Relaxed structures: Mg2La3In4

Films of Mg2La3In4 with (010) faces were cut to different thicknesses. Each has the bulk's composition, and bare surfaces. Indices refer to the conventional cell of the ordered crystal (C2/m). The in-plane lattice was held at the bulk's, and all atoms relaxed.

The (010) surface of Mg2La3In4 (C2/m), 5.0 Å film, relaxed in r2SCAN:
18
Lattice="9.54 0.1274 0 -4.6198 10.8389 0 0 0 15.4821" pbc="T T F"
La -2.31 5.419 6.227
Mg 1.625 0.526 6.294
Mg 3.295 10.44 6.294
In -0.702 2.415 6.351
In 5.623 8.552 6.351
In 3.96 5.183 6.551
In 0.96 5.783 6.551
La 5.489 2.207 6.954
La -0.569 8.759 6.954
La 1.741 3.339 8.528
La 3.179 7.627 8.528
In 3.27 0.364 8.931
In 1.65 10.602 8.931
In 7.933 3.132 9.131
In -3.012 7.834 9.131
Mg 5.605 5.021 9.188
Mg -0.685 5.946 9.188
La 0 0 9.255

The (010) surface of Mg2La3In4 (C2/m), 5.0 Å film, relaxed in PBEsol:
18
Lattice="9.4531 0 0 -4.7181 10.5174 0 0 0 15.4821" pbc="T T F"
Mg 1.725 0.539 6.25
Mg 3.01 9.979 6.25
In -0.694 2.372 6.354
La -2.359 5.259 6.425
In 5.429 8.146 6.354
In 3.858 5.002 6.457
In 0.877 5.516 6.457
La 5.382 2.035 6.939
La -0.647 8.483 6.939
La 1.712 3.224 8.543
La 3.023 7.293 8.543
In 3.236 0.257 9.025
In 1.499 10.26 9.025
La 0 0 9.057
In 7.788 2.887 9.128
In -3.053 7.631 9.128
Mg 5.369 4.72 9.232
Mg -0.634 5.797 9.232

The (010) surface of Mg2La3In4 (C2/m), 7.4 Å film, relaxed in r2SCAN:
27
Lattice="9.54 0.1274 0 -4.6198 10.8389 0 0 0 17.9641" pbc="T T F"
La -2.31 5.419 6.287
Mg 2.441 1.804 6.351
In -0.306 2.816 6.389
In 3.889 4.896 6.415
In 1.031 6.07 6.415
In 5.226 8.151 6.389
Mg 2.479 9.162 6.351
La 5.912 1.968 6.762
La -0.991 8.998 6.762
La 0 0 8.982
In 3.491 0.825 8.982
In 7.93 3.454 8.982
La 1.813 3.784 8.982
Mg 5.299 4.615 8.982
Mg -0.379 6.351 8.982
La 3.107 7.182 8.982
In -3.01 7.512 8.982
In 1.43 10.141 8.982
La 5.912 1.968 11.202
La -0.991 8.998 11.202
In 3.889 4.896 11.549
In 1.031 6.07 11.549
Mg 2.441 1.804 11.613
In -0.306 2.816 11.575
In 5.226 8.151 11.575
Mg 2.479 9.162 11.613
La -2.31 5.419 11.677

The (010) surface of Mg2La3In4 (C2/m), 7.4 Å film, relaxed in PBEsol:
27
Lattice="9.4531 0 0 -4.7181 10.5174 0 0 0 17.9641" pbc="T T F"
Mg 2.382 1.682 6.348
Mg 2.353 8.835 6.348
In -0.354 2.688 6.407
In 3.788 4.679 6.409
La -2.359 5.259 6.408
In 0.947 5.838 6.409
In 5.089 7.829 6.407
La 5.808 1.78 6.704
La -1.073 8.738 6.704
La 0 0 8.982
In 3.499 0.807 8.982
In 7.777 3.178 8.982
La 1.71 3.621 8.982
Mg 5.105 4.227 8.982
Mg -0.37 6.29 8.982
La 3.024 6.896 8.982
In -3.042 7.339 8.982
In 1.235 9.711 8.982
La 5.808 1.78 11.261
La -1.073 8.738 11.261
Mg 2.382 1.682 11.616
In -0.354 2.688 11.558
In 3.788 4.679 11.555
La -2.359 5.259 11.556
In 0.947 5.838 11.555
In 5.089 7.829 11.558
Mg 2.353 8.835 11.616

The (010) surface of Mg2La3In4 (C2/m), 9.9 Å film, relaxed in r2SCAN:
36
Lattice="9.54 0.1274 0 -4.6198 10.8389 0 0 0 20.4462" pbc="T T F"
Mg 2.461 2.231 6.27
Mg 2.46 8.735 6.27
In -0.333 2.87 6.483
In 5.253 8.096 6.483
In 3.901 4.998 6.614
La -2.31 5.419 6.57
In 1.02 5.968 6.614
La 5.887 2.098 6.761
La -0.967 8.868 6.761
La 0 0 8.449
In 3.481 0.825 8.699
In 1.439 10.142 8.699
In 7.881 3.555 9.128
In -2.961 7.411 9.128
La 1.749 3.721 9.2
Mg 5.235 4.616 9.2
Mg -0.314 6.351 9.2
La 3.171 7.245 9.2
Mg 1.996 0.931 11.247
La 5.481 1.826 11.247
La -0.561 9.14 11.247
Mg 2.925 10.035 11.247
In -0.651 1.992 11.318
In 5.571 8.974 11.318
In 3.749 4.722 11.747
In 1.171 6.244 11.747
La -2.31 5.419 11.997
La 1.343 3.449 13.686
La 3.577 7.517 13.686
In 3.329 0.549 13.832
In 1.591 10.417 13.832
La 0 0 13.876
In 7.563 2.677 13.963
In -2.643 8.289 13.963
Mg 4.77 3.315 14.176
Mg 0.151 7.651 14.176

The (010) surface of Mg2La3In4 (C2/m), 9.9 Å film, relaxed in PBEsol:
36
Lattice="9.4531 0 0 -4.7181 10.5174 0 0 0 20.4462" pbc="T T F"
Mg 2.398 1.91 6.27
Mg 2.337 8.607 6.27
In -0.373 2.746 6.463
In 3.789 4.734 6.537
In 0.946 5.784 6.537
In 5.108 7.771 6.463
La -2.359 5.259 6.596
La 5.783 1.852 6.689
La -1.048 8.665 6.689
La 0 0 8.538
In 3.481 0.793 8.814
In 1.254 9.725 8.814
In 7.728 3.261 9.096
La 1.638 3.575 9.104
Mg 5.056 4.225 9.123
Mg -0.321 6.293 9.123
La 3.097 6.942 9.104
In -2.993 7.256 9.096
Mg 2.038 1.034 11.323
La 5.456 1.683 11.342
In -0.634 1.998 11.35
In 5.369 8.52 11.35
La -0.721 8.834 11.342
Mg 2.697 9.483 11.323
In 3.613 4.466 11.632
In 1.122 6.051 11.632
La -2.359 5.259 11.908
La 0 0 13.85
La 1.311 3.406 13.757
La 3.424 7.111 13.757
In 3.305 0.525 13.91
In 1.43 9.992 13.91
In 7.467 2.512 13.984
In -2.732 8.005 13.984
Mg 4.696 3.348 14.177
Mg 0.039 7.169 14.177
